Tetragonal Pd12AgPt7 from first principles

Pd12AgPt7 was built from Pd3Cu2 (P4/mmm) by replacing Cu by Ag, then replacing 87.5% of the Ag by Pt in an ordered pattern.

Method
We optimised the atoms and lattice with plane-wave r2SCAN in our DFT code, keeping the symmetry. For comparison we relaxed it with PBEsol (our DFT code) and the machine-learned potential PET-OMat-S.

Computing times, on virtual CPUs of a shared AMD EPYC server
Method | k-points | One run
r2SCAN (our DFT code) | 8×8×8 | 5 min on 2 CPUs
r2SCAN (VASP) | 8×8×8 | not given
PBEsol (our DFT code) | 8×8×8 | 3.5 min on 2 CPUs
PET-OMat-S | n/a | under 1 s on 1 CPU
One run is the wall time to compute the 20-atom cell from scratch, at fixed geometry with those k-points, plus any analysis of its bands, orbitals and charges, which differs between methods.

The density of states is a broadened average over interpolated bands, and can be 20% or more from the value at the Fermi level itself.

Structure
The crystal is tetragonal, I4mm (No. 107), with a = 3.940 Å, c = 38.945 Å. Its sites are Pt 2a (0, 0, 0.0511), 2a (0, 0, 0.5503), 2a (0, 0, 0.4499), 2a (0, 0, 0.1503), 2a (0, 0, 0.6505), 2a (0, 0, 0.3496), 2a (0, 0, 0.8488); Ag 2a (0, 0, 0.9499); Pd 4b (0, 1/2, 0.0005), 2a (0, 0, 0.2497), 2a (0, 0, 0.7498), 4b (0, 1/2, 0.1006), 4b (0, 1/2, 0.3994), 4b (0, 1/2, 0.2002), 4b (0, 1/2, 0.2994).

Properties
Property | r2SCAN | PBEsol | PET-OMat-S
Formation energy (eV/atom) | −0.019 | −0.012 | −0.029
Volume per atom (Å³) | 15.11 | 14.77 | 15.46
Bulk modulus (GPa) | n/a | n/a | 185
Density of states within 0.4 eV of E_F (states/eV per atom) | 1.50 | 1.55 | n/a

It has no band gap in r2SCAN, and the states at the Fermi level are mainly Pd d and Pt d. The force field EAM disagrees on the bulk modulus, giving 237 GPa.

Stability
At 0 K, PET-OMat-S finds no imaginary vibration in a supercell of 80 atoms. Its r2SCAN energy of mixing from Pd3Ag2 and Pd3Pt2 in the P4/mmm structure is +10 meV/atom.